Relaxed structures: Sb4SeTe5

Biaxial strain was applied to Sb4SeTe5 in the (010) plane. Positive strain is tensile. Indices refer to the conventional cell of the ordered crystal (P1). The atoms and the rest of the lattice relaxed, so that the only stress is the imposed one.

Sb4SeTe5 (P1), relaxed in LDA (CP2K):
10
Lattice="-4.2323 -0.0002 0.0002 -0.0004 -0.9014 7.2751 2.1167 9.8759 -0.0107" pbc="T T T"
Se 0 6.275 0.765
Sb -2.116 1.741 1.454
Sb -2.116 7.622 2.122
Te 0 3.331 2.834
Te 0 9.357 3.624
Te -2.116 5.617 4.388
Sb 0 1.381 5.095
Sb 0 7.116 5.87
Te -2.116 2.899 6.552
Te -2.116 8.957 7.245

Sb4SeTe5 (P1), -1% biaxial strain in the (010) plane, relaxed in r2SCAN+D3(BJ) (VASP):
10
Lattice="-4.1951 0 0 0.0001 -0.8722 7.3316 2.0975 10.1967 0.0671" pbc="T T T"
Se 0 6.607 0.844
Sb -2.098 1.762 1.471
Sb -2.097 7.943 2.212
Te 0 3.36 2.876
Te 0 9.698 3.732
Te -2.098 5.928 4.492
Sb 0 1.411 5.136
Sb 0 7.432 5.975
Te -2.098 2.933 6.605
Te -2.098 9.308 7.384

Sb4SeTe5 (P1), -1% biaxial strain in the (010) plane, relaxed in PBE+D3(BJ) (VASP) (doubtful: it relaxed to a cell whose proportions differ from the given one's by over 8%):
10
Lattice="-4.1897 -0.0018 0.0011 -0.0023 -0.8699 7.3343 2.0991 9.8515 0.0287" pbc="T T T"
Se 0.004 6.241 0.804
Sb -2.095 1.75 1.474
Sb -2.092 7.599 2.172
Te 0 3.358 2.87
Te 0.003 9.346 3.699
Te -2.093 5.6 4.451
Sb -0.001 1.396 5.141
Sb 0.002 7.126 5.942
Te -2.096 2.934 6.62
Te -2.093 8.965 7.345

Sb4SeTe5 (P1), -1% biaxial strain in the (010) plane, relaxed in LDA (CP2K):
{"group": "Cm", "cell": {"a": 19.553, "b": 4.19, "c": 7.391, "beta": 96.66}, "sites": [["Sb", "2a", 0.0979, 0.5, 0.2003], ["Sb", "2a", 0.1022, 0, 0.7004], ["Sb", "2a", 0.3971, 0, 0.8079], ["Sb", "2a", 0.3985, 0.5, 0.292], ["Se", "2a", 0.3211, 0, 0.1064], ["Te", "2a", 0.1876, 0, 0.3898], ["Te", "2a", 0.1889, 0.5, 0.9009], ["Te", "2a", 0.3113, 0.5, 0.6048], ["Te", "2a", 0.4963, 0, 0.4997], ["Te", "2a", 0.4991, 0.5, 0.9978]]}

Sb4SeTe5 (P1), -0.5% biaxial strain in the (010) plane, relaxed in r2SCAN+D3(BJ) (VASP):
10
Lattice="-4.2163 0 0 0 -0.8891 7.306 2.108 10.2481 0.0515" pbc="T T T"
Se 0 6.654 0.828
Sb -2.108 1.758 1.463
Sb -2.108 7.991 2.196
Te 0 3.357 2.861
Te 0 9.744 3.703
Te -2.108 5.962 4.462
Sb 0 1.407 5.116
Sb 0 7.46 5.945
Te -2.108 2.925 6.577
Te -2.108 9.342 7.341

Sb4SeTe5 (P1), -0.5% biaxial strain in the (010) plane, relaxed in PBE+D3(BJ) (VASP) (doubtful: it relaxed to a cell whose proportions differ from the given one's by over 8%):
10
Lattice="-4.2108 -0.0018 0.0011 -0.0023 -0.8855 7.301 2.1097 9.9013 0.0138" pbc="T T T"
Se 0.004 6.285 0.791
Sb -2.106 1.751 1.463
Sb -2.102 7.641 2.153
Te 0 3.36 2.852
Te 0.003 9.39 3.668
Te -2.103 5.628 4.42
Sb -0.001 1.392 5.115
Sb 0.002 7.154 5.903
Te -2.107 2.929 6.584
Te -2.103 8.998 7.296

Sb4SeTe5 (P1), -0.5% biaxial strain in the (010) plane, relaxed in LDA (CP2K):
{"group": "Cm", "cell": {"a": 19.652, "b": 4.211, "c": 7.36, "beta": 96.89}, "sites": [["Sb", "2a", 0.0976, 0.5, 0.2003], ["Sb", "2a", 0.102, 0, 0.7005], ["Sb", "2a", 0.3971, 0, 0.808], ["Sb", "2a", 0.3989, 0.5, 0.2924], ["Se", "2a", 0.3218, 0, 0.1062], ["Te", "2a", 0.187, 0, 0.39], ["Te", "2a", 0.1884, 0.5, 0.9011], ["Te", "2a", 0.3116, 0.5, 0.6044], ["Te", "2a", 0.4964, 0, 0.4996], ["Te", "2a", 0.4991, 0.5, 0.9976]]}

Sb4SeTe5 (P1), +0.5% biaxial strain in the (010) plane, relaxed in r2SCAN+D3(BJ) (VASP):
10
Lattice="-4.2587 0 -0.0001 0.0002 -0.9245 7.2568 2.1292 10.351 0.0176" pbc="T T T"
Se -0.001 6.75 0.794
Sb -2.13 1.752 1.449
Sb -2.128 8.084 2.158
Te 0 3.348 2.835
Te 0 9.833 3.644
Te -2.129 6.031 4.4
Sb 0.001 1.394 5.079
Sb 0 7.518 5.879
Te -2.13 2.903 6.524
Te -2.129 9.408 7.255

Sb4SeTe5 (P1), +0.5% biaxial strain in the (010) plane, relaxed in PBE+D3(BJ) (VASP) (doubtful: it relaxed to a cell whose proportions differ from the given one's by over 8%):
10
Lattice="-4.2531 -0.0018 0.001 -0.0021 -0.9174 7.2377 2.1309 10.0008 -0.0176" pbc="T T T"
Se 0.004 6.373 0.762
Sb -2.127 1.752 1.443
Sb -2.123 7.725 2.114
Te 0 3.361 2.818
Te 0.004 9.477 3.605
Te -2.124 5.686 4.356
Sb -0.001 1.383 5.066
Sb 0.002 7.21 5.827
Te -2.128 2.917 6.517
Te -2.124 9.063 7.199

Sb4SeTe5 (P1), +0.5% biaxial strain in the (010) plane, relaxed in LDA (CP2K):
{"group": "Cm", "cell": {"a": 19.849, "b": 4.254, "c": 7.302, "beta": 97.37}, "sites": [["Sb", "2a", 0.1003, 0, 0.7069], ["Sb", "2a", 0.1028, 0.5, 0.192], ["Sb", "2a", 0.3983, 0.5, 0.2993], ["Sb", "2a", 0.4031, 0, 0.7999], ["Se", "2a", 0.1767, 0.5, 0.8941], ["Te", "2a", 0.0011, 0, 0.0028], ["Te", "2a", 0.0034, 0.5, 0.5003], ["Te", "2a", 0.1877, 0, 0.3965], ["Te", "2a", 0.3127, 0, 0.0987], ["Te", "2a", 0.3141, 0.5, 0.6096]]}

Sb4SeTe5 (P1), +1% biaxial strain in the (010) plane, relaxed in r2SCAN+D3(BJ) (VASP):
{"group": "Cm", "cell": {"a": 20.805, "b": 4.28, "c": 7.295, "beta": 97.39}, "sites": [["Sb", "2a", 0.093, 0.5, 0.199], ["Sb", "2a", 0.0984, 0, 0.6995], ["Sb", "2a", 0.3994, 0, 0.8086], ["Sb", "2a", 0.4043, 0.5, 0.2959], ["Se", "2a", 0.3317, 0, 0.1078], ["Te", "2a", 0.1783, 0, 0.3899], ["Te", "2a", 0.1797, 0.5, 0.8982], ["Te", "2a", 0.319, 0.5, 0.6044], ["Te", "2a", 0.4974, 0, 0.4997], ["Te", "2a", 0.4989, 0.5, 0.997]]}

Sb4SeTe5 (P1), +1% biaxial strain in the (010) plane, relaxed in PBE+D3(BJ) (VASP) (doubtful: it relaxed to a cell whose proportions differ from the given one's by over 8%):
10
Lattice="-4.2743 -0.0019 0.0009 -0.0019 -0.9347 7.2069 2.1415 10.0505 -0.0352" pbc="T T T"
Se 0.004 6.418 0.745
Sb -2.137 1.752 1.433
Sb -2.134 7.768 2.093
Te 0 3.36 2.802
Te 0.004 9.52 3.572
Te -2.134 5.715 4.322
Sb -0.001 1.377 5.043
Sb 0.002 7.237 5.788
Te -2.139 2.909 6.484
Te -2.135 9.095 7.149

Sb4SeTe5 (P1), +1% biaxial strain in the (010) plane, relaxed in LDA (CP2K):
{"group": "Cm", "cell": {"a": 19.948, "b": 4.275, "c": 7.274, "beta": 97.62}, "sites": [["Sb", "2a", 0.0966, 0.5, 0.2001], ["Sb", "2a", 0.1016, 0, 0.7009], ["Sb", "2a", 0.3973, 0, 0.808], ["Sb", "2a", 0.4001, 0.5, 0.2934], ["Se", "2a", 0.324, 0, 0.1058], ["Te", "2a", 0.1852, 0, 0.3907], ["Te", "2a", 0.1868, 0.5, 0.9015], ["Te", "2a", 0.3127, 0.5, 0.603], ["Te", "2a", 0.4968, 0, 0.4998], ["Te", "2a", 0.4989, 0.5, 0.9969]]}

Sb4SeTe5 (P1), +1% biaxial strain in the (010) plane, other dimensions held, relaxed in r2SCAN+D3(BJ) (VASP):
10
Lattice="-4.2799 0 -0.0001 0.0002 -0.9137 7.2803 2.1398 10.4025 0.0385" pbc="T T T"
Se 0 6.81 0.826
Sb -2.14 1.752 1.449
Sb -2.141 8.143 2.192
Te 0 3.349 2.837
Te 0 9.89 3.674
Te -2.14 6.093 4.445
Sb 0 1.403 5.088
Sb 0 7.573 5.928
Te -2.14 2.906 6.532
Te -2.14 9.47 7.3

Sb4SeTe5 (P1), +1% biaxial strain in the (010) plane, other dimensions held, relaxed in PBE+D3(BJ) (VASP) (doubtful: it relaxed to a cell whose proportions differ from the given one's by over 8%):
10
Lattice="-4.2743 -0.0018 0.0032 -0.0058 -0.9102 7.2689 2.1415 10.0505 -0.0026" pbc="T T T"
Se 0.003 6.432 0.787
Sb -2.138 1.758 1.449
Sb -2.136 7.776 2.144
Te -0.001 3.364 2.83
Te 0.002 9.532 3.636
Te -2.138 5.741 4.396
Sb -0.003 1.384 5.084
Sb -0.002 7.262 5.871
Te -2.14 2.917 6.536
Te -2.139 9.121 7.249

Sb4SeTe5 (P1), +1% biaxial strain in the (010) plane, other dimensions held, relaxed in LDA (CP2K):
10
Lattice="-4.2747 0 0 0 -0.9106 7.2748 2.1373 9.974 -0.011" pbc="T T T"
Se 0 6.378 0.774
Sb -2.137 1.746 1.45
Sb -2.137 7.716 2.129
Te 0 3.334 2.83
Te 0 9.454 3.623
Te -2.137 5.698 4.394
Sb 0 1.379 5.088
Sb 0 7.193 5.876
Te -2.138 2.892 6.537
Te -2.137 9.046 7.245
